Relaxed structures: Ru4GeSi3

In Ru4GeSi3, every Ge atom was replaced by C, Sn or Pb. Each began in the structure of Ru4GeSi3, and the atoms and the lattice relaxed within its symmetry.

Ru4PbSi3 (R3), held on the lattice of Ru4GeSi3, relaxed in PBEsol:
{"group": "R3", "cell": {"a": 6.657, "c": 8.253}, "sites": [["Pb", "3a", 0, 0, 0.6529], ["Ru", "3a", 0, 0, 0.3482], ["Ru", "9b", 0.0844, 0.6702, 0.5524], ["Si", "9b", 0.0496, 0.2662, 0.1139]]}
